Relaxed structures: Ta2W2VC5

One point defect at a time was put into Ta2W2VC5: W vacancy; O interstitial. The perfect cell has 50 atoms. Its lattice was held, and the atoms relaxed.

Ta2W2VC5 (I4/mmm), relaxed in PBEsol:
{"group": "I4/mmm", "cell": {"a": 3.081, "c": 21.662}, "sites": [["C", "2b", 0, 0, 0.5], ["C", "4e", 0, 0, 0.0963], ["C", "4e", 0, 0, 0.3017], ["Ta", "4e", 0, 0, 0.1988], ["V", "2a", 0, 0, 0], ["W", "4e", 0, 0, 0.4047]]}

A neutral W vacancy in Ta2W2VC5 (I4/mmm), 50-atom cell, spin-polarized, relaxed in r2SCAN:
{"group": "I4", "cell": {"a": 6.924, "c": 21.792}, "sites": [["C", "2a", 0, 0, 0.1038], ["C", "2a", 0, 0, 0.3008], ["C", "2a", 0, 0, 0.5053], ["C", "2a", 0, 0, 0.6963], ["C", "2a", 0, 0, 0.9002], ["C", "8c", 0.0955, 0.3041, 0.0041], ["C", "8c", 0.0965, 0.3036, 0.1958], ["C", "8c", 0.0984, 0.2994, 0.7979], ["C", "8c", 0.1002, 0.3005, 0.401], ["C", "8c", 0.1081, 0.3012, 0.6002], ["Ta", "2a", 0, 0, 0.404], ["Ta", "2a", 0, 0, 0.7946], ["Ta", "8c", 0.0968, 0.2945, 0.297], ["Ta", "8c", 0.1003, 0.2997, 0.9018], ["V", "2a", 0, 0, 0.6008], ["V", "8c", 0.0897, 0.271, 0.1005], ["W", "2a", 0, 0, 0.0024], ["W", "8c", 0.1069, 0.2907, 0.5065], ["W", "8c", 0.126, 0.3079, 0.6942]]}

A neutral W vacancy in Ta2W2VC5 (I4/mmm), 50-atom cell, spin-polarized, relaxed in PBEsol:
{"group": "I4", "cell": {"a": 6.89, "c": 21.662}, "sites": [["C", "2a", 0, 0, 0.1003], ["C", "2a", 0, 0, 0.3052], ["C", "2a", 0, 0, 0.4958], ["C", "2a", 0, 0, 0.7004], ["C", "2a", 0, 0, 0.9043], ["C", "8c", 0.0958, 0.3034, 0.8043], ["C", "8c", 0.0969, 0.3021, 0.9959], ["C", "8c", 0.0985, 0.2995, 0.598], ["C", "8c", 0.1001, 0.3003, 0.2009], ["C", "8c", 0.1039, 0.3008, 0.4002], ["Ta", "2a", 0, 0, 0.2038], ["Ta", "2a", 0, 0, 0.5958], ["Ta", "8c", 0.0973, 0.2951, 0.0971], ["Ta", "8c", 0.1003, 0.2999, 0.7017], ["V", "2a", 0, 0, 0.4004], ["V", "8c", 0.092, 0.2754, 0.9008], ["W", "2a", 0, 0, 0.8029], ["W", "8c", 0.1063, 0.2921, 0.305], ["W", "8c", 0.1213, 0.3068, 0.4951]]}

A neutral O interstitial in Ta2W2VC5 (I4/mmm), 50-atom cell, relaxed in r2SCAN (doubtful: the cells may differ in a second way, such as a distortion that only some of them made, so their differences needn't come from the stated change):
{"group": "I-4", "cell": {"a": 6.924, "c": 21.792}, "sites": [["C", "2d", 0, 0.5, 0.75], ["C", "4f", 0, 0.5, 0.1535], ["C", "4f", 0, 0.5, 0.5518], ["C", "8g", 0.0926, 0.8025, 0.8451], ["C", "8g", 0.0977, 0.8013, 0.2485], ["C", "8g", 0.1018, 0.8018, 0.6547], ["C", "8g", 0.1018, 0.8009, 0.0511], ["C", "8g", 0.1071, 0.7797, 0.4367], ["O", "2b", 0, 0, 0.5], ["Ta", "4f", 0, 0.5, 0.0463], ["Ta", "8g", 0.1038, 0.8002, 0.9474], ["Ta", "8g", 0.1046, 0.8003, 0.5584], ["V", "2c", 0, 0.5, 0.25], ["V", "8g", 0.0991, 0.784, 0.7482], ["W", "4f", 0, 0.5, 0.6513], ["W", "8g", 0.0898, 0.7846, 0.1568], ["W", "8g", 0.1162, 0.7986, 0.3404]]}

A neutral O interstitial in Ta2W2VC5 (I4/mmm), 50-atom cell, relaxed in PBEsol:
{"group": "I-4", "cell": {"a": 6.89, "c": 21.662}, "sites": [["C", "2b", 0, 0, 0.5], ["C", "4e", 0, 0, 0.0961], ["C", "4e", 0, 0, 0.3018], ["C", "8g", 0.0952, 0.2997, 0.5957], ["C", "8g", 0.1011, 0.2985, 0.9984], ["C", "8g", 0.1013, 0.3006, 0.8015], ["C", "8g", 0.1017, 0.3014, 0.4048], ["C", "8g", 0.1079, 0.2816, 0.188], ["O", "2c", 0, 0.5, 0.25], ["Ta", "4e", 0, 0, 0.2007], ["Ta", "8g", 0.1012, 0.2991, 0.699], ["Ta", "8g", 0.1022, 0.2968, 0.3073], ["V", "2a", 0, 0, 0], ["V", "8g", 0.0981, 0.3019, 0.4994], ["W", "4e", 0, 0, 0.4046], ["W", "8g", 0.0919, 0.2962, 0.905], ["W", "8g", 0.1077, 0.297, 0.0917]]}
